Relaxed structures: MgLa2FeO6

One point defect at a time was put into MgLa2FeO6: Fe-on-Mg antisite; O interstitial. The perfect cell has 40 atoms. Its lattice was held, and the atoms relaxed.

A neutral Fe-on-Mg antisite in MgLa2FeO6 (R-3), 40-atom cell, spin-polarized, relaxed in PBEsol:
40
Lattice="0 6.309 4.3648 -5.4637 -3.1545 4.3648 5.4637 -3.1545 4.3648" pbc="T T T"
O -1.298 -2.06 3.278
O 2.435 -0.099 3.277
La 0.003 -0.002 3.316
O -1.129 2.155 3.279
O 3.949 -3.752 5.458
O -1.543 -3.703 5.527
La -2.737 -1.59 5.452
La 2.748 -1.582 5.45
O -5.217 -1.547 5.46
O 0.343 -1.511 5.479
O -1.474 0.457 5.478
O 3.981 0.508 5.528
O 1.139 1.046 5.478
O -2.429 3.186 5.529
La -0.002 3.165 5.451
O 1.276 5.289 5.458
Fe 0.003 -0.002 6.54
O -1.271 -5.294 7.622
La 0.008 -3.169 7.63
O 2.435 -3.191 7.551
O -1.133 -1.051 7.603
O -3.975 -0.513 7.553
O 1.479 -0.461 7.603
O -0.338 1.506 7.602
O 5.223 1.542 7.62
La -2.743 1.577 7.63
La 2.743 1.586 7.629
O -3.944 3.748 7.623
O 1.549 3.699 7.553
Mg -2.729 -1.58 8.723
Mg 2.735 -1.58 8.723
Mg 0.003 3.152 8.723
O 1.134 -2.159 9.802
La 0.003 -0.003 9.765
O -2.43 0.095 9.804
O 1.304 2.055 9.803
Fe 0.003 -3.157 10.905
Fe -2.729 1.575 10.905
Fe 2.735 1.575 10.905
Fe 0.003 -0.002 13.088

A neutral O interstitial in MgLa2FeO6 (R-3), 40-atom cell, spin-polarized, relaxed in PBEsol:
41
Lattice="0 6.309 4.3648 -5.4637 -3.1545 4.3648 5.4637 -3.1545 4.3648" pbc="T T T"
Mg -0.002 -0.001 0.01
Fe 0.005 3.141 2.19
O -1.162 2.079 3.205
O -1.306 -2.035 3.296
O 2.542 -0.117 3.285
La 0.043 -0.021 3.305
Mg -2.729 1.442 4.335
La -2.754 -1.666 5.423
O -5.17 -1.436 5.391
O -1.365 0.222 5.405
La 0.161 3.148 5.428
O -1.526 -3.799 5.496
La 2.739 -1.53 5.479
O 1.213 0.932 5.5
O 1.329 5.333 5.514
O 0.369 -1.603 5.59
O 4.015 0.568 5.554
O 3.95 -3.496 5.705
O -1.997 2.421 5.794
Fe 2.725 -4.604 6.595
Fe 0.029 -0.067 6.569
Fe 2.747 4.714 6.565
La 2.74 1.619 7.533
O -3.887 3.635 7.486
O -1.297 -5.35 7.58
La -0.059 -3.186 7.642
O -4.019 -0.616 7.596
O -0.255 1.451 7.623
O 1.528 3.742 7.577
O -1.137 -1.014 7.655
O 1.499 -0.486 7.68
O 5.196 1.438 7.721
O 2.286 -3.288 7.754
La -2.758 1.473 7.771
Mg -2.704 -1.618 8.714
Mg -0.003 3.144 8.718
O 3.151 0.546 9.66
O -2.514 0.032 9.848
La 0.018 0.017 9.81
O 1.153 -2.103 9.942
O 1.294 2.151 9.887

A neutral O interstitial in MgLa2FeO6 (R-3), 40-atom cell, spin-polarized, relaxed in r2SCAN (doubtful):
41
Lattice="0 6.412 4.4365 -5.5529 -3.206 4.4365 5.5529 -3.206 4.4365" pbc="T T T"
Mg 0.005 -0.002 0.005
Fe 2.788 -1.617 2.247
Fe 0.013 3.184 2.228
O -1.159 2.117 3.191
O 2.493 -0.079 3.337
La 0.014 -0.038 3.343
O -1.421 -2.06 3.415
Mg -2.759 1.436 4.407
Mg 2.797 1.567 4.44
O -1.443 0.224 5.33
O -5.134 -1.495 5.41
O -2.155 3.839 5.401
O 4.085 0.535 5.545
La 0.184 3.181 5.526
O -1.475 -3.803 5.606
La -2.774 -1.674 5.552
La 2.817 -1.56 5.573
O 1.424 5.354 5.562
O 0.423 -1.609 5.716
O 1.243 0.948 5.657
O 4.112 -3.465 5.802
O -2.072 2.511 5.842
Fe 2.74 -4.667 6.739
Fe 0.012 -0.056 6.683
O -4.044 3.581 7.556
O -1.194 -1.05 7.714
O -0.32 1.44 7.739
La 2.764 1.62 7.687
O 1.438 3.732 7.666
O -1.41 -5.365 7.774
O 2.262 -3.302 7.794
La -0.099 -3.232 7.775
O -4.08 -0.584 7.828
La -2.806 1.526 7.89
O 5.188 1.518 7.855
O 1.577 -0.477 7.983
Mg 0 3.192 8.884
O -2.475 0.01 10.019
La 0.042 -0.025 9.991
O 1.366 2.13 9.988
O 1.183 -2.191 10.158
